Relaxed structures: Na2TaNbO6

In Na2TaNbO6, every Na atom was replaced by Li or Rb. Each began in the structure of Na2TaNbO6, and the atoms and the lattice relaxed within its symmetry.

Na2TaNbO6 (Pmm2), unstable to distortion according to a learned potential, relaxed in r2SCAN (VASP):
{"group": "Pmm2", "cell": {"a": 3.929, "b": 5.589, "c": 5.636}, "sites": [["Na", "1c", 0.5, 0, 0.5185], ["Na", "1d", 0.5, 0.5, 0.0091], ["Nb", "1a", 0, 0, 0.992], ["O", "1c", 0.5, 0, 0.9595], ["O", "1d", 0.5, 0.5, 0.4577], ["O", "2g", 0, 0.2464, 0.7145], ["O", "2g", 0, 0.2536, 0.2141], ["Ta", "1b", 0, 0.5, 0.49]]}

Na2TaNbO6 (Pmm2), unstable to distortion according to a learned potential, relaxed in PBEsol (VASP):
{"group": "Pmm2", "cell": {"a": 3.931, "b": 5.587, "c": 5.614}, "sites": [["Na", "1c", 0.5, 0, 0.511], ["Na", "1d", 0.5, 0.5, 0.0041], ["Nb", "1a", 0, 0, 0.9903], ["O", "1c", 0.5, 0, 0.9624], ["O", "1d", 0.5, 0.5, 0.4604], ["O", "2g", 0, 0.2465, 0.7171], ["O", "2g", 0, 0.253, 0.2165], ["Ta", "1b", 0, 0.5, 0.4887]]}

Li2TaNbO6 (Pmm2), unstable to distortion according to a learned potential, relaxed in r2SCAN (VASP):
{"group": "Pmm2", "cell": {"a": 3.877, "b": 5.491, "c": 5.791}, "sites": [["Li", "1c", 0.5, 0, 0.6028], ["Li", "1d", 0.5, 0.5, 0.0966], ["Nb", "1a", 0, 0, 0.9859], ["O", "1c", 0.5, 0, 0.9331], ["O", "1d", 0.5, 0.5, 0.429], ["O", "2g", 0, 0.2375, 0.6883], ["O", "2g", 0, 0.2622, 0.1881], ["Ta", "1b", 0, 0.5, 0.4838]]}

Li2TaNbO6 (Pmm2), unstable to distortion according to a learned potential, relaxed in PBEsol (VASP):
{"group": "Pmm2", "cell": {"a": 3.88, "b": 5.481, "c": 5.757}, "sites": [["Li", "1c", 0.5, 0, 0.6005], ["Li", "1d", 0.5, 0.5, 0.0947], ["Nb", "1a", 0, 0, 0.9838], ["O", "1c", 0.5, 0, 0.9346], ["O", "1d", 0.5, 0.5, 0.4304], ["O", "2g", 0, 0.2371, 0.6898], ["O", "2g", 0, 0.2623, 0.1892], ["Ta", "1b", 0, 0.5, 0.482]]}

Rb2TaNbO6 (Pmm2), unstable to distortion according to a learned potential, relaxed in r2SCAN (VASP):
{"group": "Pmm2", "cell": {"a": 4.006, "b": 5.801, "c": 5.827}, "sites": [["Nb", "1a", 0, 0, 0.0045], ["O", "1c", 0.5, 0, 0.9704], ["O", "1d", 0.5, 0.5, 0.4671], ["O", "2g", 0, 0.2434, 0.2174], ["O", "2g", 0, 0.2569, 0.7169], ["Rb", "1c", 0.5, 0, 0.4873], ["Rb", "1d", 0.5, 0.5, 0.9839], ["Ta", "1b", 0, 0.5, 0.5021]]}

Rb2TaNbO6 (Pmm2), unstable to distortion according to a learned potential, relaxed in PBEsol (VASP):
{"group": "Pmm2", "cell": {"a": 4.006, "b": 5.745, "c": 5.758}, "sites": [["Nb", "1a", 0, 0, 0.9993], ["O", "1c", 0.5, 0, 0.9719], ["O", "1d", 0.5, 0.5, 0.4691], ["O", "2g", 0, 0.246, 0.2196], ["O", "2g", 0, 0.2539, 0.7196], ["Rb", "1c", 0.5, 0, 0.4853], ["Rb", "1d", 0.5, 0.5, 0.9826], ["Ta", "1b", 0, 0.5, 0.4974]]}
